Relaxed structures: MgRh

Films of MgRh with (110) faces were cut to different thicknesses. Each has the bulk's composition, and bare surfaces. The in-plane lattice was held at the bulk's, and all atoms relaxed.

The (110) surface of MgRh (Pm-3m), 4.4 Å film, relaxed in PBE (Quantum ESPRESSO):
4
Lattice="3.1211 0 0 0 4.414 0 0 0 15.207" pbc="T T F"
Mg 0 2.207 6.17
Rh 1.561 0 6.874
Rh 1.561 2.207 8.333
Mg 0 0 9.037

The (110) surface of MgRh (Pm-3m), 6.6 Å film, relaxed in PBE (Quantum ESPRESSO):
6
Lattice="3.1211 0 0 0 4.414 0 0 0 17.4141" pbc="T T F"
Mg 0 2.207 6.457
Rh 1.561 0 6.601
Mg 0 0 8.707
Rh 1.561 2.207 8.707
Rh 1.561 0 10.813
Mg 0 2.207 10.957

The (110) surface of MgRh (Pm-3m), 8.8 Å film, relaxed in PBE (Quantum ESPRESSO):
8
Lattice="3.1211 0 0 0 4.414 0 0 0 19.6211" pbc="T T F"
Mg 0 2.207 6.415
Rh 1.561 0 6.639
Rh 1.561 2.207 8.653
Mg 0 0 8.77
Mg 0 2.207 10.851
Rh 1.561 0 10.968
Rh 1.561 2.207 12.982
Mg 0 0 13.206

The (110) surface of MgRh (Pm-3m), 11.0 Å film, relaxed in PBE (Quantum ESPRESSO):
10
Lattice="3.1211 0 0 0 4.414 0 0 0 21.8281" pbc="T T F"
Mg 0 2.207 6.445
Rh 1.561 0 6.622
Mg 0 0 8.745
Rh 1.561 2.207 8.685
Rh 1.561 0 10.914
Mg 0 2.207 10.914
Mg 0 0 13.083
Rh 1.561 2.207 13.143
Rh 1.561 0 15.206
Mg 0 2.207 15.384
